Relaxed structures: InAl3As4

Biaxial strain was applied to InAl3As4 in the (010) plane. Positive strain is tensile. Indices refer to the conventional cell of the ordered crystal (Amm2). On the cubic axes of the simpler crystal in which Al and In aren't told apart, (010) is of the type {110}. The atoms and the rest of the lattice relaxed, so that the only stress is the imposed one.

InAl3As4 (Amm2), -0.5% biaxial strain in the (010) plane, relaxed in PBEsol (VASP):
{"group": "Amm2", "cell": {"a": 4.07, "b": 8.205, "c": 11.489}, "sites": [["Al", "2b", 0.5, 0, 0.5001], ["Al", "4d", 0, 0.2491, 0.7498], ["As", "2a", 0, 0, 0.1361], ["As", "2a", 0, 0, 0.6253], ["As", "4e", 0.5, 0.2396, 0.3701], ["In", "2b", 0.5, 0, 0.9987]]}

InAl3As4 (Amm2), -1% biaxial strain in the (010) plane, relaxed in PBEsol (VASP):
{"group": "Amm2", "cell": {"a": 4.049, "b": 8.234, "c": 11.431}, "sites": [["Al", "2b", 0.5, 0, 0.5], ["Al", "4d", 0, 0.2492, 0.7495], ["As", "2a", 0, 0, 0.1365], ["As", "2a", 0, 0, 0.6258], ["As", "4e", 0.5, 0.2395, 0.3704], ["In", "2b", 0.5, 0, 0.9981]]}

InAl3As4 (Amm2), -1.5% biaxial strain in the (010) plane, relaxed in PBEsol (VASP):
{"group": "Amm2", "cell": {"a": 4.029, "b": 8.264, "c": 11.374}, "sites": [["Al", "2b", 0.5, 0, 0.4998], ["Al", "4d", 0, 0.2494, 0.7491], ["As", "2a", 0, 0, 0.1368], ["As", "2a", 0, 0, 0.6263], ["As", "4e", 0.5, 0.2393, 0.3707], ["In", "2b", 0.5, 0, 0.9974]]}

InAl3As4 (Amm2), -1.5% biaxial strain in the (010) plane, other dimensions held, relaxed in PBEsol (VASP):
{"group": "Amm2", "cell": {"a": 4.029, "b": 8.179, "c": 11.374}, "sites": [["Al", "2b", 0.5, 0, 0.5002], ["Al", "4d", 0, 0.2491, 0.7495], ["As", "2a", 0, 0, 0.1365], ["As", "2a", 0, 0, 0.6258], ["As", "4e", 0.5, 0.2392, 0.3703], ["In", "2b", 0.5, 0, 0.9979]]}
